Relaxed structures: CaSnO3

Films of CaSnO3 with (0001) faces were cut to different thicknesses. Each has the bulk's composition, and bare surfaces. The in-plane lattice was held at the bulk's, and all atoms relaxed.

The (0001) surface of CaSnO3 (R-3), 5.1 Å film, relaxed in PBEsol (Quantum ESPRESSO):
10
Lattice="5.5059 0 0 -2.753 4.7683 0 0 0 17.1914" pbc="T T F"
Ca 0 3.179 6.768
O 1.729 0.185 7.445
O 4.482 1.405 7.445
O 2.049 3.179 7.445
Sn 0 0 8.596
Sn 2.753 1.589 8.596
O 3.777 0.185 9.746
O 1.024 1.405 9.746
O 3.457 3.179 9.746
Ca 0 3.179 10.424

The (0001) surface of CaSnO3 (R-3), 10.2 Å film, relaxed in PBEsol (Quantum ESPRESSO):
20
Lattice="5.5059 0 0 -2.753 4.7683 0 0 0 22.2738" pbc="T T F"
Ca 0 3.179 6.834
O 1.749 0.237 7.401
O 4.426 1.396 7.401
O 2.084 3.136 7.401
Sn 0 0 8.437
Sn 2.753 1.589 8.653
O 3.838 0.151 9.728
O 0.965 1.369 9.728
O 3.457 3.248 9.728
Ca 0 3.179 10.721
Ca 0 0 11.552
O -0.965 1.809 12.546
O 1.668 3.028 12.546
O -0.704 4.699 12.546
Sn 2.753 1.589 13.621
Sn 0 3.179 13.837
O 3.422 0.043 14.873
O 1.079 1.783 14.873
O 3.757 2.942 14.873
Ca 0 0 15.439

The (0001) surface of CaSnO3 (R-3), 15.2 Å film, relaxed in PBEsol (Quantum ESPRESSO):
30
Lattice="5.5059 0 0 -2.753 4.7683 0 0 0 27.3562" pbc="T T F"
Ca 0 3.179 6.827
O 1.75 0.232 7.407
O 4.43 1.399 7.407
O 2.079 3.137 7.407
Sn 0 0 8.447
Sn 2.753 1.589 8.657
O 3.843 0.162 9.738
O 0.972 1.359 9.738
O 3.444 3.247 9.738
Ca 0 3.179 10.708
Ca 0 0 11.572
O -0.95 1.845 12.512
O 1.63 3.023 12.512
O -0.68 4.668 12.512
Sn 2.753 1.589 13.479
Sn 0 3.179 13.877
O 3.433 0.1 14.844
O 1.123 1.745 14.844
O 3.703 2.923 14.844
Ca 0 0 15.784
Ca 2.753 1.589 16.648
O -0.691 1.521 17.618
O 1.781 3.409 17.618
O -1.09 4.606 17.618
Sn 0 3.179 18.699
Sn 0 0 18.909
O 0.674 1.631 19.949
O -1.677 3.369 19.949
O 1.003 4.536 19.949
Ca 2.753 1.589 20.529

The (0001) surface of CaSnO3 (R-3), 20.3 Å film, relaxed in PBEsol (Quantum ESPRESSO):
40
Lattice="5.5059 0 0 -2.753 4.7683 0 0 0 32.4386" pbc="T T F"
Ca 0 3.179 6.831
O 1.75 0.232 7.412
O 4.43 1.399 7.412
O 2.079 3.137 7.412
Sn 0 0 8.451
Sn 2.753 1.589 8.662
O 3.842 0.162 9.742
O 0.972 1.36 9.742
O 3.445 3.247 9.742
Ca 0 3.179 10.713
Ca 0 0 11.575
O -0.949 1.843 12.517
O 1.632 3.025 12.517
O -0.682 4.669 12.517
Sn 2.753 1.589 13.487
Sn 0 3.179 13.88
O 3.423 0.099 14.852
O 1.127 1.755 14.852
O 3.709 2.915 14.852
Ca 0 0 15.772
Ca 2.753 1.589 16.667
O -0.67 1.49 17.586
O 1.797 3.443 17.586
O -1.127 4.603 17.586
Sn 0 3.179 18.559
Sn 0 0 18.951
O 0.682 1.689 19.921
O -1.632 3.333 19.921
O 0.949 4.515 19.921
Ca 2.753 1.589 20.864
Ca 0 3.179 21.726
O 1.781 0.23 22.697
O 4.416 1.428 22.697
O 2.061 3.111 22.697
Sn 0 0 23.777
Sn 2.753 1.589 23.988
O 3.829 0.19 25.027
O 1.003 1.357 25.027
O 3.427 3.221 25.027
Ca 0 3.179 25.608
